Relaxed structures: Cs2InSb

A uniaxial stress strained Cs2InSb along [010]. Positive strain is tensile. Indices refer to the conventional cell of the ordered crystal (P21/m). The atoms and the rest of the lattice relaxed, so that the only stress is the imposed one.

Cs2InSb (P21/m), relaxed in HSE06 (our DFT code):
{"group": "P2_1/m", "cell": {"a": 7.901, "b": 4.665, "c": 11.399, "beta": 107.82}, "sites": [["Cs", "2e", 0.2164, 0.75, 0.4235], ["Cs", "2e", 0.2686, 0.25, 0.0731], ["In", "2e", 0.3392, 0.25, 0.7237], ["Sb", "2e", 0.1551, 0.75, 0.7817]]}

Cs2InSb (P21/m), relaxed in PBEsol (our DFT code):
{"group": "P2_1/m", "cell": {"a": 7.731, "b": 4.614, "c": 11.118, "beta": 108.2}, "sites": [["Cs", "2e", 0.2186, 0.75, 0.4245], ["Cs", "2e", 0.269, 0.25, 0.075], ["In", "2e", 0.3422, 0.25, 0.7228], ["Sb", "2e", 0.1543, 0.75, 0.7823]]}

Cs2InSb (P21/m), relaxed in r2SCAN (our DFT code):
{"group": "P2_1/m", "cell": {"a": 7.884, "b": 4.666, "c": 11.364, "beta": 108.03}, "sites": [["Cs", "2e", 0.2178, 0.75, 0.4245], ["Cs", "2e", 0.2689, 0.25, 0.0745], ["In", "2e", 0.34, 0.25, 0.7232], ["Sb", "2e", 0.156, 0.75, 0.782]]}

Cs2InSb (P21/m), relaxed in AM05 (SIESTA):
{"group": "P2_1/m", "cell": {"a": 7.76, "b": 4.666, "c": 11.201, "beta": 107.88}, "sites": [["Cs", "2e", 0.2159, 0.75, 0.4248], ["Cs", "2e", 0.2715, 0.25, 0.0733], ["In", "2e", 0.343, 0.25, 0.7221], ["Sb", "2e", 0.1531, 0.75, 0.7822]]}

Cs2InSb (P21/m), -1% uniaxial strain along [010], relaxed in HSE06 (our DFT code):
{"group": "P2_1/m", "cell": {"a": 7.909, "b": 4.618, "c": 11.429, "beta": 107.64}, "sites": [["Cs", "2e", 0.2167, 0.75, 0.4234], ["Cs", "2e", 0.2685, 0.25, 0.073], ["In", "2e", 0.3393, 0.25, 0.7237], ["Sb", "2e", 0.1541, 0.75, 0.782]]}

Cs2InSb (P21/m), -1% uniaxial strain along [010], relaxed in PBEsol (our DFT code):
{"group": "P2_1/m", "cell": {"a": 7.737, "b": 4.568, "c": 11.15, "beta": 107.94}, "sites": [["Cs", "2e", 0.2186, 0.75, 0.4244], ["Cs", "2e", 0.2692, 0.25, 0.0748], ["In", "2e", 0.3425, 0.25, 0.7226], ["Sb", "2e", 0.1533, 0.75, 0.7825]]}

Cs2InSb (P21/m), -1% uniaxial strain along [010], relaxed in r2SCAN (our DFT code):
{"group": "P2_1/m", "cell": {"a": 7.891, "b": 4.62, "c": 11.394, "beta": 107.82}, "sites": [["Cs", "2e", 0.218, 0.75, 0.4244], ["Cs", "2e", 0.2689, 0.25, 0.0744], ["In", "2e", 0.3402, 0.25, 0.7231], ["Sb", "2e", 0.1551, 0.75, 0.7822]]}

Cs2InSb (P21/m), -1% uniaxial strain along [010], relaxed in AM05 (SIESTA):
{"group": "P2_1/m", "cell": {"a": 7.767, "b": 4.619, "c": 11.231, "beta": 107.67}, "sites": [["Cs", "2e", 0.2163, 0.75, 0.4247], ["Cs", "2e", 0.2715, 0.25, 0.0733], ["In", "2e", 0.3429, 0.25, 0.722], ["Sb", "2e", 0.152, 0.75, 0.7825]]}

Cs2InSb (P21/m), -0.5% uniaxial strain along [010], relaxed in HSE06 (our DFT code):
{"group": "P2_1/m", "cell": {"a": 7.905, "b": 4.642, "c": 11.414, "beta": 107.74}, "sites": [["Cs", "2e", 0.2166, 0.75, 0.4234], ["Cs", "2e", 0.2685, 0.25, 0.0731], ["In", "2e", 0.3392, 0.25, 0.7237], ["Sb", "2e", 0.1546, 0.75, 0.7819]]}

Cs2InSb (P21/m), -0.5% uniaxial strain along [010], relaxed in PBEsol (our DFT code):
{"group": "P2_1/m", "cell": {"a": 7.733, "b": 4.591, "c": 11.134, "beta": 108.06}, "sites": [["Cs", "2e", 0.2186, 0.75, 0.4244], ["Cs", "2e", 0.2692, 0.25, 0.0749], ["In", "2e", 0.3424, 0.25, 0.7227], ["Sb", "2e", 0.1538, 0.75, 0.7824]]}

Cs2InSb (P21/m), -0.5% uniaxial strain along [010], relaxed in r2SCAN (our DFT code):
{"group": "P2_1/m", "cell": {"a": 7.887, "b": 4.643, "c": 11.38, "beta": 107.91}, "sites": [["Cs", "2e", 0.2179, 0.75, 0.4245], ["Cs", "2e", 0.269, 0.25, 0.0745], ["In", "2e", 0.3401, 0.25, 0.7231], ["Sb", "2e", 0.1555, 0.75, 0.7821]]}

Cs2InSb (P21/m), -0.5% uniaxial strain along [010], relaxed in AM05 (SIESTA):
{"group": "P2_1/m", "cell": {"a": 7.764, "b": 4.643, "c": 11.215, "beta": 107.77}, "sites": [["Cs", "2e", 0.2161, 0.75, 0.4247], ["Cs", "2e", 0.2715, 0.25, 0.0733], ["In", "2e", 0.3429, 0.25, 0.722], ["Sb", "2e", 0.1525, 0.75, 0.7824]]}

Cs2InSb (P21/m), +0.5% uniaxial strain along [010], relaxed in HSE06 (our DFT code):
{"group": "P2_1/m", "cell": {"a": 7.897, "b": 4.688, "c": 11.385, "beta": 107.91}, "sites": [["Cs", "2e", 0.2163, 0.75, 0.4235], ["Cs", "2e", 0.2685, 0.25, 0.0732], ["In", "2e", 0.3392, 0.25, 0.7238], ["Sb", "2e", 0.1556, 0.75, 0.7816]]}

Cs2InSb (P21/m), +0.5% uniaxial strain along [010], relaxed in PBEsol (our DFT code):
{"group": "P2_1/m", "cell": {"a": 7.726, "b": 4.637, "c": 11.102, "beta": 108.3}, "sites": [["Cs", "2e", 0.2185, 0.75, 0.4246], ["Cs", "2e", 0.2692, 0.25, 0.0751], ["In", "2e", 0.3421, 0.25, 0.7228], ["Sb", "2e", 0.1547, 0.75, 0.7822]]}

Cs2InSb (P21/m), +0.5% uniaxial strain along [010], relaxed in r2SCAN (our DFT code):
{"group": "P2_1/m", "cell": {"a": 7.88, "b": 4.69, "c": 11.349, "beta": 108.13}, "sites": [["Cs", "2e", 0.2177, 0.75, 0.4246], ["Cs", "2e", 0.2689, 0.25, 0.0746], ["In", "2e", 0.3399, 0.25, 0.7233], ["Sb", "2e", 0.1564, 0.75, 0.7819]]}

Cs2InSb (P21/m), +0.5% uniaxial strain along [010], relaxed in AM05 (SIESTA):
{"group": "P2_1/m", "cell": {"a": 7.756, "b": 4.689, "c": 11.186, "beta": 107.99}, "sites": [["Cs", "2e", 0.2158, 0.75, 0.4248], ["Cs", "2e", 0.2714, 0.25, 0.0733], ["In", "2e", 0.343, 0.25, 0.7221], ["Sb", "2e", 0.1536, 0.75, 0.7821]]}

Cs2InSb (P21/m), +1% uniaxial strain along [010], relaxed in HSE06 (our DFT code):
{"group": "P2_1/m", "cell": {"a": 7.894, "b": 4.712, "c": 11.369, "beta": 108.04}, "sites": [["Cs", "2e", 0.2161, 0.75, 0.4236], ["Cs", "2e", 0.2683, 0.25, 0.0732], ["In", "2e", 0.3392, 0.25, 0.7239], ["Sb", "2e", 0.1562, 0.75, 0.7815]]}

Cs2InSb (P21/m), +1% uniaxial strain along [010], relaxed in PBEsol (our DFT code):
{"group": "P2_1/m", "cell": {"a": 7.723, "b": 4.66, "c": 11.085, "beta": 108.42}, "sites": [["Cs", "2e", 0.2184, 0.75, 0.4246], ["Cs", "2e", 0.2692, 0.25, 0.0752], ["In", "2e", 0.3419, 0.25, 0.7229], ["Sb", "2e", 0.1552, 0.75, 0.7821]]}

Cs2InSb (P21/m), +1% uniaxial strain along [010], relaxed in r2SCAN (our DFT code):
{"group": "P2_1/m", "cell": {"a": 7.88, "b": 4.713, "c": 11.333, "beta": 108.29}, "sites": [["Cs", "2e", 0.2176, 0.75, 0.4247], ["Cs", "2e", 0.2685, 0.25, 0.0748], ["In", "2e", 0.3399, 0.25, 0.7235], ["Sb", "2e", 0.157, 0.75, 0.7818]]}

Cs2InSb (P21/m), +1% uniaxial strain along [010], relaxed in AM05 (SIESTA):
{"group": "P2_1/m", "cell": {"a": 7.753, "b": 4.713, "c": 11.168, "beta": 108.08}, "sites": [["Cs", "2e", 0.2155, 0.75, 0.4247], ["Cs", "2e", 0.2714, 0.25, 0.0733], ["In", "2e", 0.3429, 0.25, 0.7222], ["Sb", "2e", 0.1541, 0.75, 0.782]]}

Cs2InSb (P21/m), +1% uniaxial strain along [010], other dimensions held, relaxed in HSE06 (our DFT code):
{"group": "P2_1/m", "cell": {"a": 7.901, "b": 4.712, "c": 11.4, "beta": 107.83}, "sites": [["Cs", "2e", 0.2155, 0.75, 0.4235], ["Cs", "2e", 0.2686, 0.25, 0.0728], ["In", "2e", 0.3393, 0.25, 0.7238], ["Sb", "2e", 0.1561, 0.75, 0.7815]]}

Cs2InSb (P21/m), +1% uniaxial strain along [010], other dimensions held, relaxed in PBEsol (our DFT code):
{"group": "P2_1/m", "cell": {"a": 7.729, "b": 4.66, "c": 11.119, "beta": 108.17}, "sites": [["Cs", "2e", 0.2177, 0.75, 0.4246], ["Cs", "2e", 0.2694, 0.25, 0.0747], ["In", "2e", 0.342, 0.25, 0.7228], ["Sb", "2e", 0.1551, 0.75, 0.782]]}

Cs2InSb (P21/m), +1% uniaxial strain along [010], other dimensions held, relaxed in r2SCAN (our DFT code):
{"group": "P2_1/m", "cell": {"a": 7.884, "b": 4.713, "c": 11.363, "beta": 108.03}, "sites": [["Cs", "2e", 0.2169, 0.75, 0.4245], ["Cs", "2e", 0.2692, 0.25, 0.0742], ["In", "2e", 0.34, 0.25, 0.7233], ["Sb", "2e", 0.1569, 0.75, 0.7817]]}

Cs2InSb (P21/m), +1% uniaxial strain along [010], other dimensions held, relaxed in AM05 (SIESTA):
{"group": "P2_1/m", "cell": {"a": 7.76, "b": 4.713, "c": 11.201, "beta": 107.88}, "sites": [["Cs", "2e", 0.215, 0.75, 0.4246], ["Cs", "2e", 0.2716, 0.25, 0.073], ["In", "2e", 0.343, 0.25, 0.7221], ["Sb", "2e", 0.1541, 0.75, 0.782]]}
